Relaxed structures: Cs2Sn4Cl5Br5

A uniaxial stress strained Cs2Sn4Cl5Br5 along [100]. Positive strain is tensile. Indices refer to the conventional cell of the ordered crystal (Cm). The atoms and the rest of the lattice relaxed, so that the only stress is the imposed one.

Cs2Sn4Cl5Br5 (Cm), -2.4% uniaxial strain along [100], relaxed in PBE (GPAW):
{"group": "Cm", "cell": {"a": 11.782, "b": 15.888, "c": 8.444, "beta": 134.22}, "sites": [["Br", "2a", 0.4965, 0.5, 0.9844], ["Br", "4b", 0.1598, 0.1254, 0.5009], ["Br", "4b", 0.3488, 0.1256, 0.1815], ["Cl", "2a", 0.4963, 0, 0.9772], ["Cl", "4b", 0.1657, 0.3811, 0.8356], ["Cl", "4b", 0.3218, 0.383, 0.4798], ["Cs", "4b", 0.5, 0.2518, 0.989], ["Sn", "2a", 0.1833, 0, 0.8681], ["Sn", "2a", 0.1911, 0.5, 0.5243], ["Sn", "2a", 0.3024, 0.5, 0.1362], ["Sn", "2a", 0.3385, 0, 0.5359]]}

Cs2Sn4Cl5Br5 (Cm), -1.2% uniaxial strain along [100], relaxed in PBE (GPAW):
{"group": "Cm", "cell": {"a": 11.927, "b": 15.832, "c": 8.477, "beta": 134.53}, "sites": [["Br", "2a", 0.4864, 0.5, 0.9849], ["Br", "4b", 0.3308, 0.3744, 0.1793], ["Br", "4b", 0.3413, 0.1257, 0.5017], ["Cl", "2a", 0.4786, 0, 0.9783], ["Cl", "4b", 0.1599, 0.3825, 0.4818], ["Cl", "4b", 0.1686, 0.1188, 0.8353], ["Cs", "4b", 0.4894, 0.2514, 0.991], ["Sn", "2a", 0.1879, 0.5, 0.8659], ["Sn", "2a", 0.1991, 0, 0.5347], ["Sn", "2a", 0.3323, 0.5, 0.5238], ["Sn", "2a", 0.3356, 0, 0.1343]]}

Cs2Sn4Cl5Br5 (Cm), +1.2% uniaxial strain along [100], relaxed in PBE (GPAW):
{"group": "Cm", "cell": {"a": 12.065, "b": 15.735, "c": 8.555, "beta": 134.44}, "sites": [["Br", "2a", 0.0154, 0, 0.0165], ["Br", "4b", 0.1585, 0.3739, 0.8205], ["Br", "4b", 0.1728, 0.1256, 0.5197], ["Cl", "2a", 0.0257, 0.5, 0.0312], ["Cl", "4b", 0.3331, 0.3813, 0.5018], ["Cl", "4b", 0.3363, 0.1185, 0.1572], ["Cs", "4b", 0.0096, 0.2493, 0.0135], ["Sn", "2a", 0.1633, 0.5, 0.4579], ["Sn", "2a", 0.1693, 0, 0.8622], ["Sn", "2a", 0.298, 0.5, 0.1293], ["Sn", "2a", 0.3078, 0, 0.4776]]}

Cs2Sn4Cl5Br5 (Cm), +2.4% uniaxial strain along [100], relaxed in PBE (GPAW):
{"group": "Cm", "cell": {"a": 12.061, "b": 15.692, "c": 8.599, "beta": 134.05}, "sites": [["Br", "2a", 0.0162, 0, 0.0183], ["Br", "4b", 0.1585, 0.3738, 0.8215], ["Br", "4b", 0.1745, 0.1256, 0.5203], ["Cl", "2a", 0.028, 0.5, 0.036], ["Cl", "4b", 0.3337, 0.3813, 0.5036], ["Cl", "4b", 0.3343, 0.119, 0.1542], ["Cs", "4b", 0.0091, 0.2496, 0.0139], ["Sn", "2a", 0.1631, 0.5, 0.4564], ["Sn", "2a", 0.1696, 0, 0.8635], ["Sn", "2a", 0.2968, 0.5, 0.1263], ["Sn", "2a", 0.3062, 0, 0.4725]]}

Cs2Sn4Cl5Br5 (Cm), +2.4% uniaxial strain along [100], other dimensions held, relaxed in PBE (GPAW):
{"group": "Cm", "cell": {"a": 12.074, "b": 15.782, "c": 8.616, "beta": 134.17}, "sites": [["Br", "2a", 0.0162, 0, 0.0178], ["Br", "4b", 0.1588, 0.3743, 0.823], ["Br", "4b", 0.1746, 0.1251, 0.5194], ["Cl", "2a", 0.0282, 0.5, 0.0365], ["Cl", "4b", 0.3336, 0.3818, 0.5038], ["Cl", "4b", 0.3343, 0.1186, 0.1536], ["Cs", "4b", 0.0088, 0.2495, 0.0135], ["Sn", "2a", 0.163, 0.5, 0.4559], ["Sn", "2a", 0.1693, 0, 0.8638], ["Sn", "2a", 0.2969, 0.5, 0.127], ["Sn", "2a", 0.3061, 0, 0.4722]]}
